Relaxed structures: Sr2AlTaO6

In Sr2AlTaO6, every Sr atom was replaced by Ca, Ba or Pb. Each began in the structure of Sr2AlTaO6, and the atoms and the lattice relaxed within its symmetry.

Ba2AlTaO6 (P4/mmm), held on the lattice of Sr2AlTaO6, relaxed in PBEsol (Quantum ESPRESSO):
{"group": "P4/mmm", "cell": {"a": 3.921, "c": 7.792}, "sites": [["Al", "1d", 0.5, 0.5, 0.5], ["Ba", "2g", 0, 0, 0.2731], ["O", "2e", 0, 0.5, 0.5], ["O", "2f", 0, 0.5, 0], ["O", "2h", 0.5, 0.5, 0.2502], ["Ta", "1c", 0.5, 0.5, 0]]}
